Sr4In3Al (Pmm2)

The starting structure is a calculated one from the Alexandria database (agm006003741).

Method
The geometry is from r2SCAN (VASP, 450 eV cutoff) under symmetry constraints. Values from PBEsol (VASP), the machine-learned potential PET-OMat-S and MS-PBEl (VASP) follow a separate relaxation.

Computing times, on virtual CPUs of a shared Intel Xeon server
Method | k-points | One run
r2SCAN (VASP) | 8×7×3 | not given
r2SCAN (GPAW) | 8×7×3 | 3.3 min on 8 CPUs
PBEsol (VASP) | 8×7×3 | not given
r2SCAN+D4 (VASP) | 8×7×3 | not given
MS-PBEl (VASP) | 8×7×3 | not given
PET-OMat-S | n/a | under 1 s on 1 CPU
One run is the wall time to compute the 8-atom cell from scratch, at fixed geometry with those k-points, plus any analysis of its bands, orbitals and charges, which differs between methods.

A machine-learned potential finds that this structure, once disturbed, distorts and gains at least 8 meV per atom. MS-PBEl is a meta-GGA “made simple”, meant for molecules on metals. The density of states is a broadened average over interpolated bands, and can be 20% or more from the value at the Fermi level itself.

Structure
The crystal is orthorhombic (Pmm2). Its primitive cell in extended XYZ format, in Å:
8
Lattice="4.4496 0 0 0 4.89 0 0 0 12.7776" pbc="T T T"
Al 2.225 2.445 1.02
Sr 0 0 0.005
Sr 0 2.445 3.701
Sr 2.225 0 6.367
Sr 2.225 2.445 10.155
In 0 0 9.16
In 0 2.445 7.347
In 2.225 0 2.691

Stability
At 0 K, PET-OMat-S finds a vibration that is very soft or unstable.

Properties
Formation energy (eV/atom): r2SCAN gives −0.466, PBEsol gives −0.373, PET-OMat-S gives −0.361, MS-PBEl gives −0.383
Volume per atom (Å³): r2SCAN gives 34.75, PBEsol gives 33.02, PET-OMat-S gives 35.19, MS-PBEl gives 36.05
Bulk modulus (GPa): PET-OMat-S gives 24
Density of states at E_F (states/eV per atom): r2SCAN gives 0.53, PBEsol gives 0.57, MS-PBEl gives 0.64

It has no band gap in r2SCAN, and the states at the Fermi level are mainly In p and Sr d.